Relaxed structures: GaN

In GaN, one Ga atom in 18 was replaced by Na, Sc or Hf. All runs used one cell of 36 atoms, in which the atoms and the lattice relaxed.

Na substituting for Ga in GaN (P63mc), 1 in 18, spin-polarized, relaxed in r2SCAN (VASP):
{"group": "R3m", "cell": {"a": 9.628, "c": 15.685}, "sites": [["Ga", "3a", 0, 0, 0.2213], ["Ga", "3a", 0, 0, 0.5558], ["Ga", "9b", 0.2206, 0.4412, 0.3872], ["Ga", "9b", 0.2219, 0.4438, 0.7233], ["Ga", "9b", 0.2221, 0.111, 0.3889], ["Ga", "18c", 0.0006, 0.3348, 0.8896], ["N", "3a", 0, 0, 0.0293], ["N", "3a", 0, 0, 0.3477], ["N", "3a", 0, 0, 0.6826], ["N", "9b", 0.2069, 0.4138, 0.5086], ["N", "9b", 0.2214, 0.4429, 0.8493], ["N", "9b", 0.2218, 0.1109, 0.5147], ["N", "18c", 0.0006, 0.3326, 0.014], ["Na", "3a", 0, 0, 0.8863]]}

Na substituting for Ga in GaN (P63mc), 1 in 18, spin-polarized, relaxed in PBEsol (VASP):
{"group": "R3m", "cell": {"a": 9.606, "c": 15.652}, "sites": [["Ga", "3a", 0, 0, 0.2213], ["Ga", "3a", 0, 0, 0.5554], ["Ga", "9b", 0.2208, 0.4416, 0.3875], ["Ga", "9b", 0.2215, 0.4429, 0.7235], ["Ga", "9b", 0.2222, 0.1111, 0.3889], ["Ga", "18c", 0.0006, 0.3333, 0.2226], ["N", "3a", 0, 0, 0.0314], ["N", "3a", 0, 0, 0.3477], ["N", "3a", 0, 0, 0.682], ["N", "9b", 0.2072, 0.4143, 0.5084], ["N", "9b", 0.2214, 0.4428, 0.8495], ["N", "9b", 0.2219, 0.111, 0.5145], ["N", "18c", 0.0005, 0.3325, 0.0138], ["Na", "3a", 0, 0, 0.8882]]}

Sc substituting for Ga in GaN (P63mc), 1 in 18, relaxed in r2SCAN (VASP):
{"group": "R3m", "cell": {"a": 9.621, "c": 15.621}, "sites": [["Ga", "3a", 0, 0, 0.2221], ["Ga", "3a", 0, 0, 0.5561], ["Ga", "9b", 0.2205, 0.441, 0.3877], ["Ga", "9b", 0.2218, 0.4437, 0.7236], ["Ga", "9b", 0.2221, 0.1111, 0.3889], ["Ga", "18c", 0.0023, 0.3342, 0.2221], ["N", "3a", 0, 0, 0.0199], ["N", "3a", 0, 0, 0.348], ["N", "3a", 0, 0, 0.6829], ["N", "9b", 0.2158, 0.4317, 0.512], ["N", "9b", 0.2218, 0.1109, 0.5147], ["N", "9b", 0.2218, 0.4437, 0.8489], ["N", "18c", 0.0004, 0.3327, 0.0142], ["Sc", "3a", 0, 0, 0.8867]]}

Sc substituting for Ga in GaN (P63mc), 1 in 18, relaxed in PBEsol (VASP):
{"group": "R3m", "cell": {"a": 9.595, "c": 15.588}, "sites": [["Ga", "3a", 0, 0, 0.222], ["Ga", "3a", 0, 0, 0.5559], ["Ga", "9b", 0.2207, 0.4414, 0.3878], ["Ga", "9b", 0.2218, 0.4436, 0.7235], ["Ga", "9b", 0.2221, 0.111, 0.3889], ["Ga", "18c", 0.0021, 0.3341, 0.2221], ["N", "3a", 0, 0, 0.0197], ["N", "3a", 0, 0, 0.3479], ["N", "3a", 0, 0, 0.6826], ["N", "9b", 0.2161, 0.4323, 0.5121], ["N", "9b", 0.2218, 0.4436, 0.8488], ["N", "9b", 0.2219, 0.111, 0.5147], ["N", "18c", 0.0004, 0.3328, 0.0142], ["Sc", "3a", 0, 0, 0.887]]}

Hf substituting for Ga in GaN (P63mc), 1 in 18, relaxed in r2SCAN (VASP):
{"group": "R3m", "cell": {"a": 9.662, "c": 15.713}, "sites": [["Ga", "3a", 0, 0, 0.2227], ["Ga", "3a", 0, 0, 0.5565], ["Ga", "9b", 0.2204, 0.4407, 0.3866], ["Ga", "9b", 0.2205, 0.4411, 0.7237], ["Ga", "9b", 0.2213, 0.1107, 0.389], ["Ga", "18c", 0.0008, 0.3378, 0.8892], ["Hf", "3a", 0, 0, 0.8869], ["N", "3a", 0, 0, 0.0168], ["N", "3a", 0, 0, 0.348], ["N", "3a", 0, 0, 0.6836], ["N", "9b", 0.2176, 0.4352, 0.5129], ["N", "9b", 0.2213, 0.1107, 0.5147], ["N", "9b", 0.2222, 0.4443, 0.8482], ["N", "18c", 0.0002, 0.3344, 0.6809]]}

Hf substituting for Ga in GaN (P63mc), 1 in 18, relaxed in PBEsol (VASP):
{"group": "R3m", "cell": {"a": 9.647, "c": 15.695}, "sites": [["Ga", "3a", 0, 0, 0.2226], ["Ga", "3a", 0, 0, 0.5563], ["Ga", "9b", 0.2205, 0.4409, 0.3865], ["Ga", "9b", 0.2205, 0.441, 0.7238], ["Ga", "9b", 0.2214, 0.1107, 0.389], ["Ga", "18c", 0.0008, 0.3376, 0.8893], ["Hf", "3a", 0, 0, 0.8871], ["N", "3a", 0, 0, 0.0169], ["N", "3a", 0, 0, 0.3479], ["N", "3a", 0, 0, 0.6833], ["N", "9b", 0.2176, 0.4351, 0.5128], ["N", "9b", 0.2214, 0.1107, 0.5147], ["N", "9b", 0.2221, 0.4442, 0.8482], ["N", "18c", 0.0003, 0.3343, 0.6809]]}
